Relaxed structures: IrIn6

Biaxial strain was applied to IrIn6 in the (110) plane. Positive strain is tensile. The atoms and the rest of the lattice relaxed, so that the only stress is the imposed one.

IrIn6 (P4/mmm), relaxed in HISS:
{"group": "P4/mmm", "cell": {"a": 4.587, "c": 7.871}, "sites": [["In", "1b", 0, 0, 0.5], ["In", "1d", 0.5, 0.5, 0.5], ["In", "4i", 0, 0.5, 0.1929], ["Ir", "1a", 0, 0, 0]]}

IrIn6 (P4/mmm), -3% biaxial strain in the (110) plane, relaxed in r2SCAN:
{"group": "Cmmm", "cell": {"a": 6.296, "b": 6.743, "c": 7.756}, "sites": [["In", "2c", 0, 0.5, 0.5], ["In", "2d", 0, 0, 0.5], ["In", "8m", 0.25, 0.25, 0.1958], ["Ir", "2a", 0, 0, 0]]}

IrIn6 (P4/mmm), -3% biaxial strain in the (110) plane, relaxed in PBEsol:
{"group": "Cmmm", "cell": {"a": 6.289, "b": 6.727, "c": 7.61}, "sites": [["In", "2c", 0, 0.5, 0.5], ["In", "2d", 0, 0, 0.5], ["In", "8m", 0.25, 0.25, 0.1979], ["Ir", "2a", 0, 0, 0]]}

IrIn6 (P4/mmm), -3% biaxial strain in the (110) plane, relaxed in HISS:
{"group": "Cmmm", "cell": {"a": 6.293, "b": 6.691, "c": 7.635}, "sites": [["In", "2c", 0, 0.5, 0.5], ["In", "2d", 0, 0, 0.5], ["In", "8m", 0.25, 0.25, 0.1957], ["Ir", "2a", 0, 0, 0]]}

IrIn6 (P4/mmm), -3% biaxial strain in the (110) plane, relaxed in HSE06:
{"group": "Cmmm", "cell": {"a": 6.33, "b": 6.727, "c": 7.67}, "sites": [["In", "2c", 0, 0.5, 0.5], ["In", "2d", 0, 0, 0.5], ["In", "8m", 0.25, 0.25, 0.1958], ["Ir", "2a", 0, 0, 0]]}

IrIn6 (P4/mmm), -1.5% biaxial strain in the (110) plane, relaxed in r2SCAN:
{"group": "Cmmm", "cell": {"a": 6.393, "b": 6.632, "c": 7.876}, "sites": [["In", "2c", 0, 0.5, 0.5], ["In", "2d", 0, 0, 0.5], ["In", "8m", 0.25, 0.25, 0.1943], ["Ir", "2a", 0, 0, 0]]}

IrIn6 (P4/mmm), -1.5% biaxial strain in the (110) plane, relaxed in PBEsol:
{"group": "Cmmm", "cell": {"a": 6.386, "b": 6.611, "c": 7.727}, "sites": [["In", "2c", 0, 0.5, 0.5], ["In", "2d", 0, 0, 0.5], ["In", "8m", 0.25, 0.25, 0.1965], ["Ir", "2a", 0, 0, 0]]}

IrIn6 (P4/mmm), -1.5% biaxial strain in the (110) plane, relaxed in HISS:
{"group": "Cmmm", "cell": {"a": 6.39, "b": 6.582, "c": 7.753}, "sites": [["In", "2c", 0, 0.5, 0.5], ["In", "2d", 0, 0, 0.5], ["In", "8m", 0.25, 0.25, 0.1944], ["Ir", "2a", 0, 0, 0]]}

IrIn6 (P4/mmm), -1.5% biaxial strain in the (110) plane, relaxed in HSE06:
{"group": "Cmmm", "cell": {"a": 6.428, "b": 6.623, "c": 7.789}, "sites": [["In", "2c", 0, 0.5, 0.5], ["In", "2d", 0, 0, 0.5], ["In", "8m", 0.25, 0.25, 0.1945], ["Ir", "2a", 0, 0, 0]]}

IrIn6 (P4/mmm), +1.5% biaxial strain in the (110) plane, relaxed in r2SCAN:
{"group": "Cmmm", "cell": {"a": 6.364, "b": 6.588, "c": 8.116}, "sites": [["In", "2c", 0, 0.5, 0.5], ["In", "2d", 0, 0, 0.5], ["In", "8m", 0.25, 0.25, 0.1917], ["Ir", "2a", 0, 0, 0]]}

IrIn6 (P4/mmm), +1.5% biaxial strain in the (110) plane, relaxed in PBEsol:
{"group": "Cmmm", "cell": {"a": 6.342, "b": 6.581, "c": 7.963}, "sites": [["In", "2c", 0, 0.5, 0.5], ["In", "2d", 0, 0, 0.5], ["In", "8m", 0.25, 0.25, 0.1939], ["Ir", "2a", 0, 0, 0]]}

IrIn6 (P4/mmm), +1.5% biaxial strain in the (110) plane, relaxed in HISS:
{"group": "Cmmm", "cell": {"a": 6.388, "b": 6.585, "c": 7.989}, "sites": [["In", "2c", 0, 0.5, 0.5], ["In", "2d", 0, 0, 0.5], ["In", "8m", 0.25, 0.25, 0.191], ["Ir", "2a", 0, 0, 0]]}

IrIn6 (P4/mmm), +1.5% biaxial strain in the (110) plane, relaxed in HSE06:
{"group": "Cmmm", "cell": {"a": 6.424, "b": 6.623, "c": 8.026}, "sites": [["In", "2c", 0, 0.5, 0.5], ["In", "2d", 0, 0, 0.5], ["In", "8m", 0.25, 0.25, 0.1913], ["Ir", "2a", 0, 0, 0]]}

IrIn6 (P4/mmm), +3% biaxial strain in the (110) plane, relaxed in r2SCAN:
{"group": "Cmmm", "cell": {"a": 6.285, "b": 6.685, "c": 8.236}, "sites": [["In", "2c", 0, 0.5, 0.5], ["In", "2d", 0, 0, 0.5], ["In", "8m", 0.25, 0.25, 0.19], ["Ir", "2a", 0, 0, 0]]}

IrIn6 (P4/mmm), +3% biaxial strain in the (110) plane, relaxed in PBEsol:
{"group": "Cmmm", "cell": {"a": 6.263, "b": 6.678, "c": 8.08}, "sites": [["In", "2c", 0, 0.5, 0.5], ["In", "2d", 0, 0, 0.5], ["In", "8m", 0.25, 0.25, 0.1922], ["Ir", "2a", 0, 0, 0]]}

IrIn6 (P4/mmm), +3% biaxial strain in the (110) plane, relaxed in HISS:
{"group": "Cmmm", "cell": {"a": 6.286, "b": 6.682, "c": 8.107}, "sites": [["In", "2c", 0, 0.5, 0.5], ["In", "2d", 0, 0, 0.5], ["In", "8m", 0.25, 0.25, 0.189], ["Ir", "2a", 0, 0, 0]]}

IrIn6 (P4/mmm), +3% biaxial strain in the (110) plane, relaxed in HSE06:
{"group": "Cmmm", "cell": {"a": 6.325, "b": 6.721, "c": 8.145}, "sites": [["In", "2c", 0, 0.5, 0.5], ["In", "2d", 0, 0, 0.5], ["In", "8m", 0.25, 0.25, 0.1893], ["Ir", "2a", 0, 0, 0]]}

IrIn6 (P4/mmm), +3% biaxial strain in the (110) plane, other dimensions held, relaxed in r2SCAN:
{"group": "Cmmm", "cell": {"a": 6.49, "b": 6.685, "c": 8.236}, "sites": [["In", "2c", 0, 0.5, 0.5], ["In", "2d", 0, 0, 0.5], ["In", "8m", 0.25, 0.25, 0.1883], ["Ir", "2a", 0, 0, 0]]}

IrIn6 (P4/mmm), +3% biaxial strain in the (110) plane, other dimensions held, relaxed in PBEsol:
{"group": "Cmmm", "cell": {"a": 6.484, "b": 6.678, "c": 8.08}, "sites": [["In", "2c", 0, 0.5, 0.5], ["In", "2d", 0, 0, 0.5], ["In", "8m", 0.25, 0.25, 0.1907], ["Ir", "2a", 0, 0, 0]]}

IrIn6 (P4/mmm), +3% biaxial strain in the (110) plane, other dimensions held, relaxed in HISS:
{"group": "Cmmm", "cell": {"a": 6.488, "b": 6.682, "c": 8.107}, "sites": [["In", "2c", 0, 0.5, 0.5], ["In", "2d", 0, 0, 0.5], ["In", "8m", 0.25, 0.25, 0.1877], ["Ir", "2a", 0, 0, 0]]}

IrIn6 (P4/mmm), +3% biaxial strain in the (110) plane, other dimensions held, relaxed in HSE06:
{"group": "Cmmm", "cell": {"a": 6.526, "b": 6.721, "c": 8.145}, "sites": [["In", "2c", 0, 0.5, 0.5], ["In", "2d", 0, 0, 0.5], ["In", "8m", 0.25, 0.25, 0.1881], ["Ir", "2a", 0, 0, 0]]}
